Relaxed structures: Cu2ZnSnSe4

In Cu2ZnSnSe4, one Se atom in 20 was replaced by S, Cl or I. All runs used one cell of 40 atoms, in which the atoms and the lattice relaxed.

Cu2ZnSnSe4 (I-4), relaxed in HSE12:
{"group": "I-4", "cell": {"a": 5.732, "c": 11.402}, "sites": [["Cu", "2a", 0, 0, 0], ["Cu", "2c", 0, 0.5, 0.25], ["Se", "8g", 0.2404, 0.2555, 0.1214], ["Sn", "2d", 0, 0.5, 0.75], ["Zn", "2b", 0, 0, 0.5]]}

S substituting for Se in Cu2ZnSnSe4 (I-4), 1 in 20, relaxed in PBEsol:
40
Lattice="2.8223 8.4711 5.6467 -8.4673 2.8269 5.642 8.4705 -2.8241 5.6455" pbc="T T T"
Cu 2.806 0.014 2.824
Sn 0 2.829 2.827
Se 4.129 -1.338 4.279
Se 1.512 1.352 4.319
Se -1.536 4.277 4.324
Zn 5.654 0.01 5.641
Zn -0.002 5.664 5.634
Zn -0.048 0.058 5.699
Cu -2.73 2.746 5.739
Cu 2.814 2.832 5.655
Se 6.999 -1.527 6.991
S -1.362 1.489 7.007
Se 4.305 1.54 6.991
Se -4.28 4.1 6.982
Se 1.327 4.12 6.994
Se -1.355 7.195 6.987
Se 4.289 7.174 6.993
Cu -0.086 2.745 8.371
Sn 2.842 0.005 8.48
Cu 5.663 2.818 8.48
Sn -2.824 5.65 8.461
Sn 2.808 5.651 8.476
Cu -0.004 8.479 8.474
Se 1.282 1.49 9.911
Se -1.28 4.158 9.909
Se 4.357 4.18 9.942
Se 10.007 4.188 9.929
Se -4.353 7.124 9.943
Se 1.292 7.139 9.961
Se -1.274 9.832 9.971
Cu 0.013 0.014 11.28
Zn 2.829 2.811 11.278
Cu 0.001 5.631 11.275
Cu 5.646 5.67 11.28
Zn -2.819 8.47 11.292
Se 1.485 4.35 12.63
Se -1.455 6.942 12.634
Se 4.176 6.972 12.633
Cu 2.836 5.654 14.102
Sn 0.028 8.502 14.081

S substituting for Se in Cu2ZnSnSe4 (I-4), 1 in 20, relaxed in r2SCAN+D3(BJ):
40
Lattice="2.8257 8.477 5.644 -8.4746 2.8267 5.6412 8.4775 -2.827 5.6457" pbc="T T T"
Cu 2.81 0.015 2.824
Sn 0 2.831 2.826
Se 4.155 -1.349 4.271
Se 1.491 1.361 4.31
Se -1.516 4.27 4.316
Zn 5.66 0.009 5.64
Zn -0.002 5.667 5.632
Zn -0.046 0.052 5.696
Cu -2.731 2.742 5.741
Cu 2.816 2.833 5.655
Se 7.014 -1.506 6.999
S -1.373 1.461 7.016
Se 4.302 1.519 6.998
Se -4.275 4.125 6.988
Se 1.336 4.144 7.001
Se -1.363 7.178 6.993
Se 4.285 7.158 6.999
Cu -0.086 2.744 8.368
Sn 2.845 0.005 8.477
Cu 5.67 2.82 8.479
Sn -2.826 5.653 8.457
Sn 2.811 5.654 8.473
Cu -0.003 8.485 8.472
Se 1.305 1.48 9.903
Se -1.305 4.168 9.899
Se 4.337 4.191 9.932
Se 9.993 4.2 9.919
Se -4.334 7.117 9.933
Se 1.315 7.133 9.951
Se -1.299 9.847 9.96
Cu 0.013 0.01 11.281
Zn 2.831 2.811 11.277
Cu 0 5.631 11.273
Cu 5.651 5.671 11.276
Zn -2.821 8.474 11.289
Se 1.477 4.329 12.638
Se -1.447 6.968 12.64
Se 4.189 6.995 12.638
Cu 2.841 5.655 14.1
Sn 0.028 8.505 14.079

S substituting for Se in Cu2ZnSnSe4 (I-4), 1 in 20, relaxed in HSE12:
40
Lattice="2.8616 8.5769 5.6858 -8.5739 2.8591 5.6802 8.58 -2.8598 5.6895" pbc="T T T"
Cu 2.843 0.014 2.846
Sn 0.001 2.862 2.849
Se 4.251 -1.386 4.285
Se -4.217 1.408 4.324
Se 1.469 1.399 4.328
Se -1.491 4.301 4.327
Zn -0.043 0.046 5.736
Zn 5.731 0.01 5.683
Cu 2.854 2.867 5.697
Zn 0.002 5.732 5.671
Cu -2.768 2.779 5.776
Se 7.121 -1.481 7.07
S -1.416 1.426 7.088
Se 4.334 1.494 7.068
Se -4.305 4.217 7.054
Se 1.379 4.238 7.07
Se -1.4 7.217 7.058
Se 4.315 7.201 7.069
Cu -0.081 2.778 8.436
Sn 2.879 0.005 8.539
Cu 5.739 2.858 8.542
Sn -2.856 5.717 8.518
Sn 2.848 5.721 8.537
Cu -0.002 8.582 8.532
Se 1.368 1.474 9.963
Se -1.358 4.243 9.957
Se 4.349 4.263 9.99
Se 10.078 4.272 9.977
Se -4.34 7.177 9.987
Se 1.373 7.193 10.005
Cu 0.016 0.011 11.365
Zn 2.867 2.847 11.362
Cu 0.005 5.701 11.357
Cu 5.725 5.737 11.358
Zn -2.854 8.576 11.367
Se 1.474 4.339 12.75
Se -1.438 7.098 12.746
Se 4.267 7.117 12.748
Cu 2.88 5.72 14.203
Sn 0.032 8.598 14.188

S substituting for Se in Cu2ZnSnSe4 (I-4), 1 in 20, relaxed in HSE06:
40
Lattice="2.8602 8.5892 5.7002 -8.5795 2.8707 5.6883 8.5885 -2.8647 5.6987" pbc="T T T"
Cu 2.847 0.014 2.851
Sn 0 2.866 2.855
Se 4.248 -1.383 4.294
Se -4.209 1.409 4.334
Se 1.48 1.397 4.338
Se -1.501 4.316 4.339
Zn 5.734 0.01 5.695
Zn -0.043 0.051 5.747
Cu 2.856 2.871 5.707
Zn -0.001 5.742 5.686
Cu -2.768 2.787 5.787
Se 7.123 -1.493 7.077
S -1.409 1.446 7.095
Se 4.342 1.507 7.078
Se -4.311 4.219 7.062
Se 1.375 4.234 7.079
Se -1.397 7.242 7.07
Se 4.321 7.221 7.082
Cu -0.082 2.786 8.45
Sn -2.86 5.731 8.534
Sn 2.882 0.006 8.553
Cu 5.742 2.862 8.559
Sn 2.848 5.73 8.553
Cu -0.004 8.598 8.551
Se 1.362 1.486 9.981
Se -1.35 4.248 9.977
Se 4.362 4.268 10.011
Se 10.091 4.273 10
Se -4.352 7.2 10.007
Se 1.366 7.213 10.028
Cu 0.019 0.017 11.382
Zn 2.87 2.856 11.382
Cu 0.005 5.714 11.378
Cu 5.728 5.748 11.381
Zn -2.858 8.595 11.39
Se 1.481 4.36 12.769
Se -1.445 7.104 12.765
Se 4.263 7.121 12.769
Cu 2.881 5.734 14.23
Sn 0.031 8.619 14.209

Cl substituting for Se in Cu2ZnSnSe4 (I-4), 1 in 20, relaxed in r2SCAN:
40
Lattice="2.8499 8.5295 5.6787 -8.5986 2.8088 5.7553 8.536 -2.836 5.6748" pbc="T T T"
Cu 2.902 -0.05 2.843
Sn -0.017 2.85 2.832
Se 1.577 1.391 4.253
Se -1.527 4.349 4.309
Zn 0.094 0.001 5.591
Cu -2.935 2.911 5.578
Zn 5.622 -0.038 5.699
Cu 2.841 2.856 5.697
Zn -0.026 5.686 5.732
Cu 2.809 8.468 5.682
Cl -1.062 1.712 6.754
Se 7.041 -1.537 7.06
Se 4.294 1.521 7.081
Se -4.336 4.089 7.099
Se 1.385 4.185 7.092
Se -1.416 7.173 7.12
Se 4.331 7.193 7.059
Cu 5.661 2.87 8.533
Sn 2.825 -0.02 8.569
Sn -2.896 5.643 8.593
Sn 2.847 5.706 8.569
Cu -0.006 8.51 8.566
Cu 0.096 2.919 8.663
Se 9.997 4.185 10.022
Se -4.444 7.124 10.042
Se 1.256 1.395 10.068
Se -1.41 4.117 10.056
Se 4.315 4.179 10.056
Se 1.296 7.145 10.078
Se 6.905 7.126 10.117
Se -1.373 9.83 10.064
Zn 2.788 2.78 11.42
Cu -0.095 5.647 11.417
Zn -2.917 8.446 11.45
Cu 5.585 5.657 11.479
Se 1.413 4.316 12.767
Se -1.571 6.943 12.798
Se 4.111 7.019 12.816
Sn -0.052 8.617 14.233
Cu 2.72 5.677 14.28

Cl substituting for Se in Cu2ZnSnSe4 (I-4), 1 in 20, relaxed in PBEsol:
40
Lattice="2.8302 8.4575 5.6335 -8.5318 2.7708 5.7271 8.4585 -2.8106 5.6367" pbc="T T T"
Cu 2.885 -0.05 2.815
Sn -0.017 2.822 2.815
Se 1.592 1.361 4.237
Se -1.543 4.316 4.293
Zn 0.091 -0.013 5.552
Cu -2.877 2.847 5.576
Cu 2.794 8.4 5.637
Zn 5.569 -0.033 5.653
Cu 2.819 2.83 5.662
Zn -0.024 5.633 5.691
Cl -1.034 1.742 6.693
Se 6.959 -1.554 7.003
Se 4.267 1.529 7.033
Se -4.31 4.017 7.046
Se 1.354 4.117 7.043
Se 4.308 7.155 6.996
Se -1.397 7.13 7.067
Sn 2.792 -0.028 8.514
Cu 5.61 2.85 8.481
Sn -2.878 5.589 8.544
Sn 2.819 5.657 8.51
Cu -0.01 8.442 8.505
Cu 0.053 2.854 8.577
Se 1.207 1.383 10.016
Se -1.381 4.061 10.01
Se 4.295 4.129 10.002
Se 9.916 4.152 9.958
Se -4.445 7.066 9.993
Se 1.248 7.088 10.022
Se 6.833 7.059 10.046
Se -1.341 9.728 10.015
Zn 2.758 2.746 11.343
Cu -0.095 5.589 11.345
Cu 5.536 5.6 11.401
Zn -2.891 8.358 11.377
Se 1.4 4.291 12.682
Se -1.565 6.855 12.723
Se 4.053 6.921 12.723
Sn -0.027 8.571 14.108
Cu 2.681 5.623 14.187

Cl substituting for Se in Cu2ZnSnSe4 (I-4), 1 in 20, relaxed in r2SCAN+D3(BJ):
40
Lattice="2.8284 8.467 5.6315 -8.5555 2.7792 5.732 8.4751 -2.8186 5.6309" pbc="T T T"
Cu 2.906 -0.064 2.814
Sn -0.019 2.832 2.815
Se 1.585 1.373 4.205
Se -1.534 4.327 4.269
Zn 0.103 0.002 5.544
Cu -2.895 2.865 5.555
Cu 2.782 8.398 5.636
Zn 5.564 -0.047 5.657
Cu 2.81 2.838 5.657
Zn -0.037 5.634 5.7
Cl -0.992 1.774 6.638
Se 6.984 -1.535 7.009
Se 4.249 1.505 7.034
Se 4.302 7.141 7.001
Se -4.308 4.04 7.053
Se 1.368 4.15 7.059
Se -1.42 7.114 7.082
Sn 2.794 -0.031 8.518
Cu 5.604 2.858 8.466
Sn 2.824 5.671 8.514
Cu -0.012 8.447 8.508
Cu 0.052 2.859 8.588
Sn -2.892 5.593 8.551
Se 1.219 1.368 10.007
Se -1.42 4.062 10
Se 4.269 4.135 9.994
Se 9.901 4.145 9.951
Se -4.439 7.067 9.985
Se 1.271 7.09 10.02
Se -1.374 9.746 10.005
Se 6.841 7.043 10.051
Zn 2.75 2.739 11.348
Cu -0.116 5.596 11.344
Cu 5.518 5.599 11.416
Zn -2.908 8.366 11.385
Se 1.386 4.273 12.682
Se -1.571 6.886 12.731
Se 4.051 6.96 12.735
Sn -0.036 8.591 14.12
Cu 2.669 5.629 14.192

Cl substituting for Se in Cu2ZnSnSe4 (I-4), 1 in 20, relaxed in HSE06:
40
Lattice="2.8712 8.5861 5.7084 -8.6444 2.8275 5.7761 8.591 -2.8556 5.7101" pbc="T T T"
Sn -0.007 2.872 2.841
Cu 2.909 -0.035 2.863
Se 1.545 1.422 4.275
Se -1.486 4.358 4.313
Zn 0.086 0.006 5.625
Cu -2.959 2.957 5.58
Zn 5.672 -0.027 5.741
Cu 2.876 2.867 5.724
Cu 2.841 8.536 5.726
Zn -0.01 5.722 5.761
Cl -1.163 1.607 6.865
Se 7.109 -1.507 7.116
Se 4.305 1.493 7.142
Se -4.348 4.159 7.141
Se 1.418 4.233 7.131
Se 4.347 7.205 7.116
Se -1.435 7.186 7.161
Sn 2.835 -0.017 8.607
Cu 5.703 2.889 8.579
Sn -2.904 5.679 8.622
Sn 2.874 5.73 8.606
Cu -0.002 8.569 8.603
Cu 0.124 2.962 8.713
Se 1.309 1.398 10.108
Se -1.443 4.169 10.088
Se 4.325 4.231 10.094
Se 10.065 4.222 10.08
Se -4.422 7.148 10.071
Se 1.353 7.174 10.095
Se -1.413 9.926 10.084
Se 6.988 7.183 10.162
Zn 2.82 2.81 11.473
Cu -0.076 5.683 11.456
Cu 5.639 5.701 11.533
Zn -2.924 8.511 11.491
Se 1.415 4.319 12.84
Se -1.556 7.01 12.849
Se 4.166 7.1 12.884
Cu 2.761 5.701 14.348
Sn -0.079 8.61 14.351

I substituting for Se in Cu2ZnSnSe4 (I-4), 1 in 20, spin-polarized, relaxed in r2SCAN:
40
Lattice="2.8622 8.609 5.7326 -8.6124 2.871 5.7435 8.6022 -2.8722 5.7287" pbc="T T T"
Cu 2.884 -0.006 2.841
Sn -0.015 2.88 2.848
Se 1.58 1.407 4.309
Se -1.515 4.422 4.324
Se 4.114 -1.317 4.438
Cu -3.044 3.056 5.527
Cu 2.892 2.865 5.73
Zn 5.717 0 5.759
Zn 0.013 5.716 5.783
Cu 2.85 8.589 5.761
Se 7.103 -1.539 7.102
Se 4.35 1.542 7.121
I -1.343 1.56 7.068
Se -4.378 4.226 7.113
Se 1.417 4.195 7.118
Se -1.371 7.26 7.122
Se 4.372 7.273 7.107
Sn 2.849 0.008 8.585
Cu 5.711 2.896 8.584
Sn -2.874 5.745 8.609
Sn 2.897 5.731 8.591
Cu 0 8.614 8.596
Cu 0.173 3.035 8.791
Se 1.338 1.462 10.141
Se 4.399 4.247 10.107
Se -1.365 4.254 10.126
Se -4.424 7.231 10.081
Se 1.333 7.212 10.064
Se -1.371 9.975 10.062
Se 10.168 4.181 10.156
Zn 3.055 8.446 11.269
Zn 2.855 2.883 11.475
Cu -0.007 5.745 11.468
Cu 5.723 5.724 11.506
Zn -2.904 8.61 11.454
Se 1.469 4.406 12.833
Se -1.566 7.03 12.779
Se 4.217 7.035 12.878
Cu 2.809 5.715 14.35
Sn -0.202 8.453 14.52

I substituting for Se in Cu2ZnSnSe4 (I-4), 1 in 20, spin-polarized, relaxed in PBEsol:
40
Lattice="2.8395 8.5452 5.6938 -8.5459 2.8506 5.7042 8.5364 -2.8524 5.6909" pbc="T T T"
Cu 2.856 -0.002 2.82
Sn -0.013 2.858 2.829
Se 1.589 1.388 4.294
Se -1.526 4.394 4.307
Se 4.068 -1.298 4.407
Cu -2.995 3.005 5.518
Zn 5.681 0.002 5.719
Cu 2.869 2.846 5.696
Zn 0.007 5.676 5.743
Cu 2.829 8.531 5.718
Se 7.04 -1.55 7.045
I -1.342 1.549 7.029
Se 4.34 7.242 7.049
Se 4.332 1.554 7.061
Se 1.393 4.143 7.057
Se -4.353 4.174 7.055
Se -1.352 7.233 7.063
Sn 2.833 0.011 8.528
Cu 5.674 2.876 8.531
Sn -2.854 5.707 8.549
Sn 2.869 5.688 8.535
Cu 0 8.552 8.537
Cu 0.151 2.993 8.706
Se 4.389 4.207 10.046
Se -4.413 7.189 10.025
Se 1.294 7.169 10.006
Se -1.337 9.892 10.003
Se 1.307 1.462 10.078
Se 10.108 4.146 10.09
Se -1.331 4.219 10.064
Zn 3.024 8.383 11.198
Zn 2.836 2.861 11.394
Cu -0.004 5.702 11.391
Cu 5.681 5.683 11.423
Zn -2.883 8.555 11.375
Se 1.469 4.395 12.737
Se -1.557 6.964 12.684
Se 4.182 6.96 12.783
Cu 2.792 5.674 14.25
Sn -0.209 8.381 14.431

I substituting for Se in Cu2ZnSnSe4 (I-4), 1 in 20, spin-polarized, relaxed in r2SCAN+D3(BJ):
40
Lattice="2.8447 8.5566 5.6976 -8.5601 2.8527 5.71 8.5485 -2.8543 5.6935" pbc="T T T"
Cu 2.867 -0.004 2.822
Sn -0.015 2.863 2.829
Se 1.573 1.4 4.283
Se -1.507 4.397 4.299
Se 4.084 -1.305 4.415
Cu -3.014 3.027 5.502
Zn 5.682 0.001 5.725
Cu 2.875 2.848 5.695
Zn 0.013 5.681 5.749
Cu 2.833 8.538 5.726
I -1.334 1.552 7.025
Se 7.056 -1.531 7.057
Se 4.326 1.536 7.078
Se -4.35 4.196 7.07
Se 1.407 4.165 7.073
Se -1.361 7.217 7.079
Se 4.346 7.232 7.063
Sn 2.832 0.008 8.534
Cu 5.676 2.883 8.534
Sn 2.878 5.696 8.539
Cu 0 8.561 8.544
Sn -2.858 5.711 8.558
Cu 0.164 3.006 8.729
Se 4.374 4.22 10.049
Se -4.401 7.189 10.021
Se 1.32 7.169 10.005
Se -1.36 9.91 10.003
Se 1.327 1.452 10.081
Se -1.357 4.224 10.065
Se 10.106 4.156 10.095
Zn 3.034 8.398 11.201
Zn 2.838 2.864 11.404
Cu -0.007 5.71 11.395
Cu 5.685 5.689 11.44
Zn -2.888 8.559 11.385
Se -1.558 6.984 12.698
Se 1.46 4.381 12.751
Se 4.186 6.99 12.802
Cu 2.787 5.68 14.262
Sn -0.205 8.402 14.434
